Relaxed structures: BaSrTi2O6

The Sr and Ba atoms of BaSrTi2O6 were arranged in different patterns on the sites that they share. All patterns used one cell of 20 atoms with 4 of these sites, and the atoms and the lattice relaxed.

BaSrTi2O6 (P4/mmm), P4/mmm order with 67% unlike pairs, relaxed in PBE (VASP):
{"group": "P4/mmm", "cell": {"a": 5.643, "c": 3.984}, "sites": [["Ba", "1a", 0, 0, 0], ["O", "2f", 0, 0.5, 0], ["O", "4k", 0.2539, 0.2539, 0.5], ["Sr", "1c", 0.5, 0.5, 0], ["Ti", "2e", 0, 0.5, 0.5]]}

BaSrTi2O6 (P4/mmm), P4/mmm order with 33% unlike pairs, relaxed in PBE (VASP):
{"group": "P4/mmm", "cell": {"a": 3.988, "c": 7.972}, "sites": [["Ba", "1b", 0, 0, 0.5], ["O", "1c", 0.5, 0.5, 0], ["O", "1d", 0.5, 0.5, 0.5], ["O", "4i", 0, 0.5, 0.2414], ["Sr", "1a", 0, 0, 0], ["Ti", "2h", 0.5, 0.5, 0.2447]]}
